Relaxed structures: GeSi3

One point defect at a time was put into GeSi3: Si vacancy (next to 1 Ge and 3 Si); Si interstitial; H interstitial. The perfect cell has 32 atoms. Its lattice was held, and the atoms relaxed.

GeSi3 (C2/m), relaxed in LDA (GPAW):
{"group": "C2/m", "cell": {"a": 12.79, "b": 3.863, "c": 6.683, "beta": 100.05}, "sites": [["Ge", "4i", 0.0966, 0.5, 0.5321], ["Si", "4i", 0.0932, 0, 0.0313], ["Si", "4i", 0.1563, 0.5, 0.213], ["Si", "4i", 0.1582, 0, 0.725]]}

A neutral Si interstitial in GeSi3 (C2/m), 32-atom cell, relaxed in LDA (GPAW):
33
Lattice="5.2308 -1.9317 6.5792 6.3952 5.7952 -0.0016 -7.5596 1.9317 6.5823" pbc="T T T"
Si 1.636 1.874 1.342
Si 4.036 5.771 1.733
Si 3.975 1.899 1.795
Ge 4.637 3.836 3.009
Ge -1.782 1.88 3.301
Ge 0.659 1.877 3.537
Ge 7.026 3.811 3.451
Si 1.189 -0.08 4.756
Si 1.185 3.832 4.759
Si 3.473 -0.074 5.122
Si 3.475 3.943 5.078
Si -2.989 1.882 5.334
Si 4.118 2.029 6.211
Si 10.503 3.632 6.222
Si -2.325 3.816 6.424
Si 4.094 5.74 6.404
Si -6.398 1.824 6.732
Si 6.41 1.913 6.715
Si 0.007 -0.05 6.757
Si -0.008 3.809 6.766
Si 4.08 -0.06 7.473
Si 0.576 1.872 7.943
Si 6.986 3.823 7.934
Si 0.613 5.724 7.95
Si 2.868 1.839 8.3
Si 2.893 5.711 8.388
Ge -2.94 1.884 9.602
Ge 3.495 3.758 9.589
Ge -0.552 1.872 10.039
Ge 5.874 3.797 10.035
Si 0.003 -0.062 11.305
Si 0.018 3.804 11.285
Si 2.305 3.666 11.641

A neutral H interstitial in GeSi3 (C2/m), 32-atom cell, relaxed in LDA (GPAW):
{"group": "P-1", "cell": {"a": 8.624, "b": 8.63, "c": 10.208, "alpha": 114.95, "beta": 90.02, "gamma": 107.39}, "sites": [["Ge", "2i", 0.0358, 0.8009, 0.5693], ["Ge", "2i", 0.2112, 0.704, 0.6812], ["Ge", "2i", 0.2885, 0.2993, 0.8183], ["Ge", "2i", 0.466, 0.2054, 0.9308], ["H", "1f", 0.5, 0, 0.5], ["Si", "2i", 0.0223, 0.0809, 0.7466], ["Si", "2i", 0.0854, 0.9533, 0.0536], ["Si", "2i", 0.0971, 0.672, 0.8848], ["Si", "2i", 0.1415, 0.8223, 0.3598], ["Si", "2i", 0.1657, 0.546, 0.1942], ["Si", "2i", 0.228, 0.4249, 0.5055], ["Si", "2i", 0.2665, 0.5783, 0.9919], ["Si", "2i", 0.3346, 0.4532, 0.3039], ["Si", "2i", 0.3473, 0.1733, 0.1322], ["Si", "2i", 0.3825, 0.0646, 0.4249], ["Si", "2i", 0.3982, 0.3389, 0.6166], ["Si", "2i", 0.4803, 0.9191, 0.7649]]}
